Relaxed structures: PtSSe

The S and Se atoms of PtSSe were arranged in different patterns on the sites that they share. All patterns used one cell of 12 atoms with 8 of these sites, and the atoms and the lattice relaxed.

PtSSe (P3m1), P3m1 order with 38% unlike pairs, relaxed in PBE+D3(BJ) (VASP):
{"group": "P3m1", "cell": {"a": 3.676, "c": 18.915}, "sites": [["Pt", "1b", "1/3", "2/3", 0.1212], ["Pt", "1b", "1/3", "2/3", 0.3704], ["Pt", "1b", "1/3", "2/3", 0.6196], ["Pt", "1b", "1/3", "2/3", 0.8841], ["S", "1a", 0, 0, 0.0591], ["S", "1a", 0, 0, 0.308], ["S", "1a", 0, 0, 0.5571], ["S", "1c", "2/3", "1/3", 0.9466], ["Se", "1a", 0, 0, 0.8149], ["Se", "1c", "2/3", "1/3", 0.1903], ["Se", "1c", "2/3", "1/3", 0.4397], ["Se", "1c", "2/3", "1/3", 0.6891]]}
